Computed properties of Zr5AlC2 (P-6m2)

The starting structure is that of Nb2AlC (P6_3/mmc), with Nb replaced by Zr and half of the Al replaced by Zr in one ordered arrangement.

How was it computed?
Structure relaxed by r2SCAN in our DFT code. Relaxed separately: PBEsol (our DFT code).

Computing times, on virtual CPUs of a shared Intel Xeon server
Method | k-points | One run
r2SCAN (our DFT code) | 14×14×3 | 2.3 min on 1 CPU
PBEsol (our DFT code) | 14×14×3 | 67 s on 1 CPU
OFR2 (VASP) | 14×14×3 | not given
SCAN (VASP) | 14×14×3 | not given
HSE06 (our DFT code) | 11×11×3 | 1.7 min on 6 CPUs
HSE12s (our DFT code) | 11×11×3 | 2.2 min on 6 CPUs
One run is the wall time to compute the 8-atom cell from scratch, at fixed geometry with those k-points, plus any analysis of its bands, orbitals and charges, which differs between methods.

The formation energy's elemental references include diamond-cubic C. The resistivity is only the part that phonons cause in a perfect, ordered crystal, by the Boltzmann equation with harmonic phonons and no thermal expansion. In tests, half of 74 compounds measured 1.1 to 2 times r2SCAN's value, or 1.2 to 2.1 times PBEsol's, in part from their defects. A quarter measured more, carbides often several times as much, and a few about a third less than was computed. The mean over directions is the inverse of the mean conductivity, and is near a polycrystal's value.

Where are the atoms?
The crystal is hexagonal (P-6m2). Its primitive cell in JSON:
{"lattice_angstrom": [[3.3038, 0.0, 0.0], [-1.6519, 2.8612, 0.0], [0.0, 0.0, 15.3216]], "species": ["C", "C", "Al", "Zr", "Zr", "Zr", "Zr", "Zr"], "fractional": [[0.0, 0.0, 0.7623], [0.0, 0.0, 0.2377], [0.6667, 0.3333, 0.0], [0.3333, 0.6667, 0.5], [0.3333, 0.6667, 0.8435], [0.6667, 0.3333, 0.3245], [0.6667, 0.3333, 0.6755], [0.3333, 0.6667, 0.1565]]}

What does the calculation predict?
Property | Method and value
Formation energy (eV/atom) | r2SCAN gives −0.661, PBEsol gives −0.598
Volume per atom (Å³) | r2SCAN gives 18.10, PBEsol gives 17.57
Resistivity from phonons at 300 K (mean over directions), in μΩ cm | r2SCAN gives 56.0, PBEsol gives 42.7
Bulk modulus (GPa) | PBEsol gives 126

It has no band gap in r2SCAN, and the states at the Fermi level are mainly Zr d. It has none in HSE06 or HSE12s either.

What is known of its stability?
At 0 K, r2SCAN finds no imaginary vibration in a supercell of 400 atoms.